Relaxed structures: MnFePtNi

In MnFePtNi, every Pt atom was replaced by Co or Pd. Each began in the structure of MnFePtNi, and the atoms and the lattice relaxed within its symmetry.

MnFePtNi (Pmmm), spin-polarized, relaxed in PBEsol (SIESTA):
{"group": "Pmmm", "cell": {"a": 3.649, "b": 3.66, "c": 3.691}, "sites": [["Fe", "1a", 0, 0, 0], ["Mn", "1g", 0, 0.5, 0.5], ["Ni", "1f", 0.5, 0.5, 0], ["Pt", "1d", 0.5, 0, 0.5]]}

MnFeCoNi (Pmmm), spin-polarized, relaxed in PBEsol (SIESTA):
{"group": "Pmmm", "cell": {"a": 2.867, "b": 3.961, "c": 4.009}, "sites": [["Co", "1f", 0.5, 0.5, 0], ["Fe", "1a", 0, 0, 0], ["Mn", "1g", 0, 0.5, 0.5], ["Ni", "1d", 0.5, 0, 0.5]]}

MnFeCoNi (Pmmm), held on the lattice of MnFePtNi, spin-polarized, relaxed in PBE (GPAW):
{"group": "Pmmm", "cell": {"a": 3.667, "b": 3.769, "c": 3.799}, "sites": [["Co", "1d", 0.5, 0, 0.5], ["Fe", "1a", 0, 0, 0], ["Mn", "1g", 0, 0.5, 0.5], ["Ni", "1f", 0.5, 0.5, 0]]}

MnFeCoNi (Pmmm), held on the lattice of MnFePtNi, spin-polarized, relaxed in PBEsol (SIESTA):
{"group": "Pmmm", "cell": {"a": 3.648, "b": 3.659, "c": 3.691}, "sites": [["Co", "1d", 0.5, 0, 0.5], ["Fe", "1a", 0, 0, 0], ["Mn", "1g", 0, 0.5, 0.5], ["Ni", "1f", 0.5, 0.5, 0]]}
